Relaxed structures: Ti2NbMoSe8

In Ti2NbMoSe8, every Nb atom was replaced by V, Hf, Ta or W. Each began in the structure of Ti2NbMoSe8, and the atoms and the lattice relaxed within its symmetry.

Ti2NbMoSe8 (Cm), spin-polarized, relaxed in r2SCAN+rVV10:
{"group": "Cm", "cell": {"a": 26.398, "b": 3.419, "c": 5.985, "beta": 103.06}, "sites": [["Mo", "2a", 0.3751, 0, 0.7118], ["Nb", "2a", 0.1249, 0.5, 0.2837], ["Se", "2a", 0.0604, 0.5, 0.8893], ["Se", "2a", 0.0613, 0, 0.3981], ["Se", "2a", 0.1886, 0, 0.5249], ["Se", "2a", 0.1894, 0.5, 0.0179], ["Se", "2a", 0.3117, 0, 0.9781], ["Se", "2a", 0.3127, 0.5, 0.4839], ["Se", "2a", 0.4373, 0.5, 0.6081], ["Se", "2a", 0.4385, 0, 0.1046], ["Ti", "2a", 0.125, 0, 0.8003], ["Ti", "2a", 0.375, 0.5, 0.1992]]}

Ti2VMoSe8 (Cm), spin-polarized, relaxed in rVV10:
{"group": "Cm", "cell": {"a": 26.119, "b": 3.434, "c": 6.013, "beta": 103.15}, "sites": [["Mo", "2a", 0.3752, 0, 0.0394], ["Se", "2a", 0.0608, 0.5, 0.2246], ["Se", "2a", 0.0625, 0, 0.7367], ["Se", "2a", 0.1875, 0, 0.8608], ["Se", "2a", 0.1891, 0.5, 0.3511], ["Se", "2a", 0.3097, 0, 0.6431], ["Se", "2a", 0.3105, 0.5, 0.1402], ["Se", "2a", 0.4396, 0.5, 0.2689], ["Se", "2a", 0.4403, 0, 0.7717], ["Ti", "2a", 0.1251, 0, 0.4542], ["Ti", "2a", 0.3749, 0.5, 0.5476], ["V", "2a", 0.1248, 0.5, 0.9617]]}

Ti2HfMoSe8 (Cm), relaxed in rVV10:
{"group": "Cm", "cell": {"a": 26.235, "b": 3.526, "c": 6.159, "beta": 103.49}, "sites": [["Hf", "2a", 0.124, 0.5, 0.2907], ["Mo", "2a", 0.3748, 0, 0.7073], ["Se", "2a", 0.0582, 0, 0.4015], ["Se", "2a", 0.0605, 0.5, 0.8828], ["Se", "2a", 0.19, 0.5, 0.0141], ["Se", "2a", 0.1913, 0, 0.5321], ["Se", "2a", 0.3112, 0.5, 0.4825], ["Se", "2a", 0.3116, 0, 0.9788], ["Se", "2a", 0.4385, 0.5, 0.6108], ["Se", "2a", 0.4386, 0, 0.1036], ["Ti", "2a", 0.1261, 0, 0.79], ["Ti", "2a", 0.3752, 0.5, 0.2058]]}

Ti2TaMoSe8 (Cm), spin-polarized, relaxed in rVV10:
{"group": "Cm", "cell": {"a": 26.435, "b": 3.464, "c": 6.063, "beta": 103.19}, "sites": [["Mo", "2a", 0.1249, 0.5, 0.2921], ["Se", "2a", 0.0611, 0.5, 0.895], ["Se", "2a", 0.0613, 0, 0.3918], ["Se", "2a", 0.1886, 0, 0.5182], ["Se", "2a", 0.1889, 0.5, 0.0227], ["Se", "2a", 0.3096, 0, 0.9792], ["Se", "2a", 0.3106, 0.5, 0.4749], ["Se", "2a", 0.4394, 0.5, 0.6031], ["Se", "2a", 0.4405, 0, 0.1094], ["Ta", "2a", 0.3751, 0, 0.7169], ["Ti", "2a", 0.1251, 0, 0.7966], ["Ti", "2a", 0.3749, 0.5, 0.2001]]}

Ti2WMoSe8 (Cm), relaxed in rVV10:
{"group": "Cm", "cell": {"a": 26.486, "b": 3.41, "c": 5.997, "beta": 103.02}, "sites": [["Mo", "2a", 0.3752, 0, 0.0389], ["Se", "2a", 0.0591, 0.5, 0.2273], ["Se", "2a", 0.0619, 0, 0.7313], ["Se", "2a", 0.1881, 0, 0.857], ["Se", "2a", 0.1906, 0.5, 0.3584], ["Se", "2a", 0.3104, 0, 0.6433], ["Se", "2a", 0.3112, 0.5, 0.1415], ["Se", "2a", 0.4388, 0.5, 0.2692], ["Se", "2a", 0.4399, 0, 0.772], ["Ti", "2a", 0.125, 0, 0.4423], ["Ti", "2a", 0.375, 0.5, 0.5488], ["W", "2a", 0.1248, 0.5, 0.97]]}
